Relaxed structures: ZrWN2

Hydrostatic pressure was applied to ZrWN2. The atoms and the lattice relaxed at each pressure.

ZrWN2 (P4/mmm), at 1.5 GPa, relaxed in PBEsol (GPAW):
{"group": "P4/mmm", "cell": {"a": 3.118, "c": 4.407}, "sites": [["N", "1a", 0, 0, 0], ["N", "1d", 0.5, 0.5, 0.5], ["W", "1b", 0, 0, 0.5], ["Zr", "1c", 0.5, 0.5, 0]]}

ZrWN2 (P4/mmm), at 1.5 GPa, relaxed in PBE (VASP):
{"group": "P4/mmm", "cell": {"a": 3.153, "c": 4.458}, "sites": [["N", "1a", 0, 0, 0], ["N", "1d", 0.5, 0.5, 0.5], ["W", "1b", 0, 0, 0.5], ["Zr", "1c", 0.5, 0.5, 0]]}

ZrWN2 (P4/mmm), at 3 GPa, relaxed in PBEsol (GPAW):
{"group": "P4/mmm", "cell": {"a": 3.113, "c": 4.4}, "sites": [["N", "1a", 0, 0, 0], ["N", "1d", 0.5, 0.5, 0.5], ["W", "1b", 0, 0, 0.5], ["Zr", "1c", 0.5, 0.5, 0]]}

ZrWN2 (P4/mmm), at 3 GPa, relaxed in PBE (VASP):
{"group": "P4/mmm", "cell": {"a": 3.148, "c": 4.451}, "sites": [["N", "1a", 0, 0, 0], ["N", "1d", 0.5, 0.5, 0.5], ["W", "1b", 0, 0, 0.5], ["Zr", "1c", 0.5, 0.5, 0]]}

ZrWN2 (P4/mmm), at 4.5 GPa, relaxed in PBEsol (GPAW):
{"group": "P4/mmm", "cell": {"a": 3.108, "c": 4.393}, "sites": [["N", "1a", 0, 0, 0], ["N", "1d", 0.5, 0.5, 0.5], ["W", "1b", 0, 0, 0.5], ["Zr", "1c", 0.5, 0.5, 0]]}

ZrWN2 (P4/mmm), at 4.5 GPa, relaxed in PBE (VASP):
{"group": "P4/mmm", "cell": {"a": 3.143, "c": 4.444}, "sites": [["N", "1a", 0, 0, 0], ["N", "1d", 0.5, 0.5, 0.5], ["W", "1b", 0, 0, 0.5], ["Zr", "1c", 0.5, 0.5, 0]]}
